Relaxed structures: Ru2B3

In Ru2B3, every Ru atom was replaced by Ag or Au. Each began in the structure of Ru2B3, and the atoms and the lattice relaxed within its symmetry.

Ag2B3 (P63/mmc), unstable to distortion according to a learned potential, relaxed in PBE (GPAW):
{"group": "P6_3/mmc", "cell": {"a": 2.987, "c": 15.328}, "sites": [["Ag", "4f", "1/3", "2/3", 0.149], ["B", "2d", "1/3", "2/3", 0.75], ["B", "4f", "1/3", "2/3", 0.5047]]}

Ag2B3 (P63/mmc), held on the lattice of Ru2B3, relaxed in PBE (GPAW):
{"group": "P6_3/mmc", "cell": {"a": 2.918, "c": 12.818}, "sites": [["Ag", "4f", "1/3", "2/3", 0.1464], ["B", "2d", "1/3", "2/3", 0.75], ["B", "4f", "1/3", "2/3", 0.5155]]}
